Relaxed structures: YZr11

One point defect at a time was put into YZr11: Zr vacancy (next to 11 Zr); Zr vacancy (next to 12 Zr); Zr vacancy (next to 2 Y and 10 Zr). The perfect cell has 36 atoms. Its lattice was held, and the atoms relaxed.

YZr11 (P6/mmm), relaxed in r2SCAN:
{"group": "P6/mmm", "cell": {"a": 10.227, "c": 3.188}, "sites": [["Y", "1a", 0, 0, 0], ["Zr", "2c", "1/3", "2/3", 0], ["Zr", "3f", 0, 0.5, 0], ["Zr", "6m", 0.176, 0.352, 0.5]]}

A neutral Zr vacancy (next to 11 Zr) in YZr11 (P6/mmm), 36-atom cell, relaxed in r2SCAN:
{"group": "P-6m2", "cell": {"a": 10.227, "c": 9.565}, "sites": [["Y", "1a", 0, 0, 0], ["Y", "2g", 0, 0, 0.3328], ["Zr", "1e", "2/3", "1/3", 0], ["Zr", "2h", "1/3", "2/3", 0.3166], ["Zr", "2i", "2/3", "1/3", 0.3381], ["Zr", "3j", 0.0407, 0.5204, 0], ["Zr", "3k", 0.1806, 0.3612, 0.5], ["Zr", "3k", 0.3473, 0.1736, 0.5], ["Zr", "6n", 0.1734, 0.3468, 0.1723], ["Zr", "6n", 0.3584, 0.1792, 0.1631], ["Zr", "6n", 0.5003, 0.0006, 0.3321]]}

A neutral Zr vacancy (next to 11 Zr) in YZr11 (P6/mmm), 36-atom cell, relaxed in PBEsol:
{"group": "P-6m2", "cell": {"a": 10.074, "c": 9.402}, "sites": [["Y", "1a", 0, 0, 0], ["Y", "2g", 0, 0, 0.3331], ["Zr", "1e", "2/3", "1/3", 0], ["Zr", "2h", "1/3", "2/3", 0.3149], ["Zr", "2i", "2/3", "1/3", 0.3379], ["Zr", "3j", 0.0415, 0.5207, 0], ["Zr", "3k", 0.1802, 0.3605, 0.5], ["Zr", "3k", 0.3462, 0.1731, 0.5], ["Zr", "6n", 0.1726, 0.3451, 0.1723], ["Zr", "6n", 0.3565, 0.1783, 0.163], ["Zr", "6n", 0.5002, 0.0005, 0.3316]]}

A neutral Zr vacancy (next to 12 Zr) in YZr11 (P6/mmm), 36-atom cell, relaxed in r2SCAN:
{"group": "P-6m2", "cell": {"a": 10.227, "c": 9.565}, "sites": [["Y", "1d", "1/3", "2/3", 0.5], ["Y", "2h", "1/3", "2/3", 0.1672], ["Zr", "1b", 0, 0, 0.5], ["Zr", "2g", 0, 0, 0.1619], ["Zr", "2i", "2/3", "1/3", 0.1834], ["Zr", "3j", 0.1597, 0.3194, 0], ["Zr", "3j", 0.5139, 0.0278, 0], ["Zr", "3k", 0.3741, 0.187, 0.5], ["Zr", "6n", 0.1541, 0.3083, 0.3369], ["Zr", "6n", 0.3327, 0.1664, 0.1679], ["Zr", "6n", 0.5068, 0.0135, 0.3277]]}

A neutral Zr vacancy (next to 12 Zr) in YZr11 (P6/mmm), 36-atom cell, relaxed in PBEsol:
{"group": "P-6m2", "cell": {"a": 10.074, "c": 9.402}, "sites": [["Y", "1a", 0, 0, 0], ["Y", "2g", 0, 0, 0.3331], ["Zr", "1e", "2/3", "1/3", 0], ["Zr", "2h", "1/3", "2/3", 0.3151], ["Zr", "2i", "2/3", "1/3", 0.3378], ["Zr", "3j", 0.0413, 0.5207, 0], ["Zr", "3k", 0.18, 0.36, 0.5], ["Zr", "3k", 0.3464, 0.1732, 0.5], ["Zr", "6n", 0.1726, 0.3452, 0.1721], ["Zr", "6n", 0.3564, 0.1782, 0.163], ["Zr", "6n", 0.5003, 0.0006, 0.3317]]}

A neutral Zr vacancy (next to 2 Y and 10 Zr) in YZr11 (P6/mmm), 36-atom cell, relaxed in r2SCAN:
{"group": "Amm2", "cell": {"a": 9.565, "b": 10.227, "c": 17.713}, "sites": [["Y", "2a", 0, 0, 0.998], ["Y", "4c", 0.3312, 0, 0.001], ["Zr", "2a", 0, 0, 0.3311], ["Zr", "2a", 0, 0, 0.5004], ["Zr", "2a", 0, 0, 0.6674], ["Zr", "2b", 0.5, 0, 0.1755], ["Zr", "4c", 0.1671, 0, 0.1758], ["Zr", "4c", 0.1735, 0, 0.8271], ["Zr", "4c", 0.3325, 0, 0.6637], ["Zr", "4c", 0.3345, 0, 0.3312], ["Zr", "4c", 0.3354, 0, 0.4994], ["Zr", "4d", 0, 0.2475, 0.7519], ["Zr", "4e", 0.5, 0.235, 0.4113], ["Zr", "4e", 0.5, 0.235, 0.588], ["Zr", "8f", 0.1663, 0.2348, 0.5888], ["Zr", "8f", 0.1666, 0.2337, 0.4123], ["Zr", "8f", 0.3312, 0.2476, 0.7497]]}

A neutral Zr vacancy (next to 2 Y and 10 Zr) in YZr11 (P6/mmm), 36-atom cell, relaxed in PBEsol:
{"group": "Amm2", "cell": {"a": 9.402, "b": 10.074, "c": 17.449}, "sites": [["Y", "2b", 0.5, 0, 0.0016], ["Y", "4c", 0.1689, 0, 0.9984], ["Zr", "2a", 0, 0, 0.8247], ["Zr", "2b", 0.5, 0, 0.3332], ["Zr", "2b", 0.5, 0, 0.5], ["Zr", "2b", 0.5, 0, 0.6691], ["Zr", "4c", 0.1634, 0, 0.5018], ["Zr", "4c", 0.1645, 0, 0.6689], ["Zr", "4c", 0.167, 0, 0.3371], ["Zr", "4c", 0.3251, 0, 0.1716], ["Zr", "4c", 0.3333, 0, 0.8243], ["Zr", "4d", 0, 0.2367, 0.4124], ["Zr", "4d", 0, 0.2423, 0.5895], ["Zr", "4e", 0.5, 0.2469, 0.2479], ["Zr", "8f", 0.1679, 0.2465, 0.2495], ["Zr", "8f", 0.3332, 0.2359, 0.5874], ["Zr", "8f", 0.3336, 0.236, 0.4113]]}
